Relaxed structures: Y2TaNbO8

One point defect at a time was put into Y2TaNbO8: O vacancy (site 2 of 4); O interstitial. The perfect cell has 24 atoms. Its lattice was held, and the atoms relaxed.

A neutral O vacancy (site 2 of 4) in Y2TaNbO8 (C2), 24-atom cell, relaxed in PBE (VASP):
23
Lattice="-2.8937 2.5403 -5.5395 -2.8937 2.5403 5.5395 4.9032 5.0921 0" pbc="T T T"
O -1.646 3.645 -5.2
O 0.757 6.631 -5.206
O 0.495 3.782 -3.248
O -1.352 6.325 -3.241
O -2.147 3.77 -2.293
O 1.315 6.32 -2.281
Y -0.452 5.061 -1.45
Ta 1.976 7.624 -1.108
O 1.036 3.648 -0.359
O -1.918 6.557 -0.354
O 0.565 8.738 -0.327
O 0.84 6.235 0.348
O -1.742 3.934 0.363
Nb -3.144 5.055 1.146
Nb 2.215 5.124 1.146
Y -0.184 2.566 1.463
Y -0.685 7.644 1.453
O 2.982 6.393 2.247
O -3.847 3.814 2.348
O -1.167 3.812 3.226
O 0.311 6.312 3.199
Y 1.992 7.627 4.089
Ta -0.451 5.08 4.402
